Relaxed structures: Hf3ZrNb2N6

Biaxial strain was applied to Hf3ZrNb2N6 in the (0001) plane. Positive strain is tensile. The atoms and the rest of the lattice relaxed, so that the only stress is the imposed one.

Hf3ZrNb2N6 (P3m1), unstable to distortion according to a learned potential, relaxed in r2SCAN (VASP):
{"group": "P3m1", "cell": {"a": 3.176, "c": 15.584}, "sites": [["Hf", "1b", "1/3", "2/3", 0.1672], ["Hf", "1c", "2/3", "1/3", 0.3403], ["Hf", "1c", "2/3", "1/3", 0.827], ["N", "1a", 0, 0, 0.254], ["N", "1a", 0, 0, 0.7476], ["N", "1b", "1/3", "2/3", 0.4181], ["N", "1b", "1/3", "2/3", 0.9086], ["N", "1c", "2/3", "1/3", 0.0896], ["N", "1c", "2/3", "1/3", 0.5822], ["Nb", "1a", 0, 0, 0.4993], ["Nb", "1b", "1/3", "2/3", 0.6656], ["Zr", "1a", 0, 0, 0.0007]]}

Hf3ZrNb2N6 (P3m1), unstable to distortion according to a learned potential, relaxed in PBE (VASP):
{"group": "P3m1", "cell": {"a": 3.187, "c": 15.625}, "sites": [["Hf", "1b", "1/3", "2/3", 0.1677], ["Hf", "1c", "2/3", "1/3", 0.3399], ["Hf", "1c", "2/3", "1/3", 0.8272], ["N", "1a", 0, 0, 0.2541], ["N", "1a", 0, 0, 0.7463], ["N", "1b", "1/3", "2/3", 0.4197], ["N", "1b", "1/3", "2/3", 0.9091], ["N", "1c", "2/3", "1/3", 0.0883], ["N", "1c", "2/3", "1/3", 0.5825], ["Nb", "1a", 0, 0, 0.5005], ["Nb", "1b", "1/3", "2/3", 0.6649], ["Zr", "1a", 0, 0, 0]]}

Hf3ZrNb2N6 (P3m1), -1.2% biaxial strain in the (0001) plane, relaxed in r2SCAN (VASP):
{"group": "P3m1", "cell": {"a": 3.138, "c": 15.772}, "sites": [["Hf", "1b", "1/3", "2/3", 0.1682], ["Hf", "1c", "2/3", "1/3", 0.3391], ["Hf", "1c", "2/3", "1/3", 0.8278], ["N", "1a", 0, 0, 0.2538], ["N", "1a", 0, 0, 0.7477], ["N", "1b", "1/3", "2/3", 0.418], ["N", "1b", "1/3", "2/3", 0.9085], ["N", "1c", "2/3", "1/3", 0.0895], ["N", "1c", "2/3", "1/3", 0.5823], ["Nb", "1a", 0, 0, 0.5], ["Nb", "1b", "1/3", "2/3", 0.6651], ["Zr", "1a", 0, 0, 0.9999]]}

Hf3ZrNb2N6 (P3m1), -1.2% biaxial strain in the (0001) plane, relaxed in PBE (VASP):
{"group": "P3m1", "cell": {"a": 3.148, "c": 15.824}, "sites": [["Hf", "1b", "1/3", "2/3", 0.1686], ["Hf", "1c", "2/3", "1/3", 0.3386], ["Hf", "1c", "2/3", "1/3", 0.828], ["N", "1a", 0, 0, 0.254], ["N", "1a", 0, 0, 0.7464], ["N", "1b", "1/3", "2/3", 0.4196], ["N", "1b", "1/3", "2/3", 0.9092], ["N", "1c", "2/3", "1/3", 0.0881], ["N", "1c", "2/3", "1/3", 0.5826], ["Nb", "1a", 0, 0, 0.5011], ["Nb", "1b", "1/3", "2/3", 0.6645], ["Zr", "1a", 0, 0, 0.9992]]}

Hf3ZrNb2N6 (P3m1), +1.2% biaxial strain in the (0001) plane, relaxed in r2SCAN (VASP):
{"group": "P3m1", "cell": {"a": 3.214, "c": 15.416}, "sites": [["Hf", "1b", "1/3", "2/3", 0.1673], ["Hf", "1c", "2/3", "1/3", 0.3406], ["Hf", "1c", "2/3", "1/3", 0.8266], ["N", "1a", 0, 0, 0.2541], ["N", "1a", 0, 0, 0.747], ["N", "1b", "1/3", "2/3", 0.4187], ["N", "1b", "1/3", "2/3", 0.9086], ["N", "1c", "2/3", "1/3", 0.0893], ["N", "1c", "2/3", "1/3", 0.5823], ["Nb", "1a", 0, 0, 0.4999], ["Nb", "1b", "1/3", "2/3", 0.665], ["Zr", "1a", 0, 0, 0.0006]]}

Hf3ZrNb2N6 (P3m1), +1.2% biaxial strain in the (0001) plane, relaxed in PBE (VASP):
{"group": "P3m1", "cell": {"a": 3.225, "c": 15.441}, "sites": [["Hf", "1b", "1/3", "2/3", 0.1676], ["Hf", "1c", "2/3", "1/3", 0.3405], ["Hf", "1c", "2/3", "1/3", 0.8267], ["N", "1a", 0, 0, 0.2544], ["N", "1a", 0, 0, 0.7456], ["N", "1b", "1/3", "2/3", 0.4204], ["N", "1b", "1/3", "2/3", 0.9089], ["N", "1c", "2/3", "1/3", 0.0882], ["N", "1c", "2/3", "1/3", 0.5825], ["Nb", "1a", 0, 0, 0.5012], ["Nb", "1b", "1/3", "2/3", 0.6641], ["Zr", "1a", 0, 0, 0.9999]]}

Hf3ZrNb2N6 (P3m1), +2.4% biaxial strain in the (0001) plane, relaxed in r2SCAN (VASP) (doubtful):
{"group": "P3m1", "cell": {"a": 3.252, "c": 15.225}, "sites": [["Hf", "1b", "1/3", "2/3", 0.1675], ["Hf", "1c", "2/3", "1/3", 0.3412], ["Hf", "1c", "2/3", "1/3", 0.8262], ["N", "1a", 0, 0, 0.2545], ["N", "1a", 0, 0, 0.7459], ["N", "1b", "1/3", "2/3", 0.4198], ["N", "1b", "1/3", "2/3", 0.9083], ["N", "1c", "2/3", "1/3", 0.0891], ["N", "1c", "2/3", "1/3", 0.5826], ["Nb", "1a", 0, 0, 0.5018], ["Nb", "1b", "1/3", "2/3", 0.6632], ["Zr", "1a", 0, 0, 0.0002]]}

Hf3ZrNb2N6 (P3m1), +2.4% biaxial strain in the (0001) plane, relaxed in PBE (VASP):
{"group": "P3m1", "cell": {"a": 3.263, "c": 15.255}, "sites": [["Hf", "1b", "1/3", "2/3", 0.1679], ["Hf", "1c", "2/3", "1/3", 0.3408], ["Hf", "1c", "2/3", "1/3", 0.8264], ["N", "1a", 0, 0, 0.2548], ["N", "1a", 0, 0, 0.7447], ["N", "1b", "1/3", "2/3", 0.4212], ["N", "1b", "1/3", "2/3", 0.9086], ["N", "1c", "2/3", "1/3", 0.088], ["N", "1c", "2/3", "1/3", 0.5827], ["Nb", "1a", 0, 0, 0.503], ["Nb", "1b", "1/3", "2/3", 0.6623], ["Zr", "1a", 0, 0, 0.9995]]}

Hf3ZrNb2N6 (P3m1), +2.4% biaxial strain in the (0001) plane, other dimensions held, relaxed in r2SCAN (VASP):
{"group": "P3m1", "cell": {"a": 3.252, "c": 15.586}, "sites": [["Hf", "1b", "1/3", "2/3", 0.1669], ["Hf", "1c", "2/3", "1/3", 0.3413], ["Hf", "1c", "2/3", "1/3", 0.8262], ["N", "1a", 0, 0, 0.2541], ["N", "1a", 0, 0, 0.7474], ["N", "1b", "1/3", "2/3", 0.4182], ["N", "1b", "1/3", "2/3", 0.9082], ["N", "1c", "2/3", "1/3", 0.0899], ["N", "1c", "2/3", "1/3", 0.5822], ["Nb", "1a", 0, 0, 0.4995], ["Nb", "1b", "1/3", "2/3", 0.6653], ["Zr", "1a", 0, 0, 0.0009]]}

Hf3ZrNb2N6 (P3m1), +2.4% biaxial strain in the (0001) plane, other dimensions held, relaxed in PBE (VASP):
{"group": "P3m1", "cell": {"a": 3.263, "c": 15.625}, "sites": [["Hf", "1b", "1/3", "2/3", 0.1674], ["Hf", "1c", "2/3", "1/3", 0.341], ["Hf", "1c", "2/3", "1/3", 0.8264], ["N", "1a", 0, 0, 0.2545], ["N", "1a", 0, 0, 0.7459], ["N", "1b", "1/3", "2/3", 0.42], ["N", "1b", "1/3", "2/3", 0.9085], ["N", "1c", "2/3", "1/3", 0.0887], ["N", "1c", "2/3", "1/3", 0.5824], ["Nb", "1a", 0, 0, 0.5009], ["Nb", "1b", "1/3", "2/3", 0.6642], ["Zr", "1a", 0, 0, 0.0001]]}
